Relaxed structures: Hf5S7Se3

Sheets with different numbers of layers were taken from layered Hf5S7Se3, stacked as in the bulk. Each sheet stands free in vacuum, and its atoms and in-plane lattice relaxed.

Hf5S7Se3 (Cm), relaxed in rVV10:
{"group": "Cm", "cell": {"a": 22.543, "b": 3.707, "c": 8.818, "beta": 105.25}, "sites": [["Hf", "2a", 0.1026, 0.5, 0.804], ["Hf", "2a", 0.2038, 0, 0.6047], ["Hf", "2a", 0.3007, 0.5, 0.4002], ["Hf", "2a", 0.3984, 0, 0.1989], ["Hf", "2a", 0.4972, 0.5, 0.0002], ["S", "2a", 0.1837, 0, 0.878], ["S", "2a", 0.2196, 0, 0.3248], ["S", "2a", 0.2847, 0.5, 0.6796], ["S", "2a", 0.3163, 0.5, 0.1218], ["S", "2a", 0.3826, 0, 0.4769], ["S", "2a", 0.4164, 0, 0.9226], ["S", "2a", 0.4796, 0.5, 0.2772], ["Se", "2a", 0.0127, 0, 0.7082], ["Se", "2a", 0.087, 0.5, 0.0955], ["Se", "2a", 0.1147, 0.5, 0.5073]]}

A sheet of Hf5S7Se3 (Cm), 1 layer, relaxed in r2SCAN+D3(BJ):
15
Lattice="15.9959 -0.0016 0 -0.4222 3.6523 0 0 0 16.2036" pbc="T T F"
Se 10.495 1.213 6.438
Se 13.537 3.415 6.506
S 4.192 0.485 6.721
S 0.882 1.952 6.745
S 7.09 2.67 6.663
Hf 9.214 2.916 8.045
Hf 0.057 0.007 8.143
Hf 6.3 0.728 8.107
Hf 12.606 1.457 8.069
Hf 2.971 2.194 8.172
S 11.324 3.159 9.442
S 8.43 0.974 9.48
S 2.14 0.247 9.588
S 5.081 2.438 9.562
Se 14.699 1.699 9.707

A sheet of Hf5S7Se3 (Cm), 1 layer, relaxed in rVV10:
15
Lattice="16.1455 -0.0022 0 -0.4263 3.6877 0 0 0 16.2036" pbc="T T F"
Se 10.595 1.225 6.408
Se 13.664 3.448 6.479
S 7.156 2.696 6.644
S 4.229 0.489 6.704
S 0.888 1.971 6.73
Hf 9.299 2.943 8.046
Hf 0.059 0.007 8.143
Hf 6.358 0.735 8.103
Hf 12.724 1.471 8.076
Hf 3 2.215 8.176
S 8.508 0.983 9.495
S 11.428 3.19 9.46
S 2.161 0.25 9.607
S 5.13 2.461 9.578
Se 14.836 1.715 9.741

A sheet of Hf5S7Se3 (Cm), 2 layers, relaxed in r2SCAN+D3(BJ):
30
Lattice="15.9839 -0.001 0 -0.4217 3.6485 0 0 0 22.184" pbc="T T F"
Se 10.473 1.211 6.471
Se 13.505 3.41 6.471
S 4.231 0.489 6.677
S 0.899 1.953 6.664
S 7.117 2.671 6.684
Hf 0.068 0.008 8.06
Hf 6.31 0.729 8.111
Hf 12.604 1.457 8.06
Hf 2.981 2.193 8.105
Hf 9.22 2.914 8.099
S 2.144 0.248 9.513
S 8.42 0.973 9.523
S 5.062 2.434 9.542
S 11.349 3.16 9.461
Se 14.726 1.702 9.64
Se 0.873 1.95 12.523
Se 4.283 0.495 12.553
S 10.575 1.222 12.644
S 7.219 2.683 12.686
S 13.484 3.407 12.669
Hf 0.007 0.001 14.118
Hf 6.421 0.742 14.111
Hf 12.656 1.463 14.081
Hf 2.977 2.193 14.148
Hf 9.33 2.927 14.08
S 2.115 0.244 15.524
S 8.524 0.985 15.513
S 14.745 1.704 15.523
S 11.411 3.168 15.513
Se 5.116 2.44 15.715

A sheet of Hf5S7Se3 (Cm), 2 layers, relaxed in rVV10:
30
Lattice="16.1431 -0.0016 0 -0.4261 3.686 0 0 0 22.184" pbc="T T F"
Se 10.573 1.222 6.462
Se 13.631 3.443 6.451
S 0.907 1.972 6.65
S 4.275 0.494 6.668
S 7.19 2.699 6.685
Hf 0.066 0.008 8.058
Hf 6.371 0.736 8.124
Hf 12.727 1.471 8.079
Hf 3.01 2.216 8.111
Hf 9.311 2.944 8.126
S 2.164 0.25 9.535
S 11.463 3.193 9.499
S 8.499 0.982 9.563
S 5.108 2.458 9.572
Se 14.876 1.72 9.677
Se 4.32 0.499 12.518
Se 0.885 1.97 12.494
S 10.684 1.235 12.602
S 7.289 2.71 12.648
S 13.624 3.442 12.64
Hf 0.009 0.001 14.121
Hf 6.487 0.75 14.092
Hf 12.782 1.478 14.064
Hf 9.425 2.957 14.058
Hf 3.01 2.216 14.155
S 2.137 0.247 15.542
S 8.614 0.996 15.508
S 14.886 1.721 15.533
S 11.522 3.199 15.511
Se 5.176 2.466 15.737
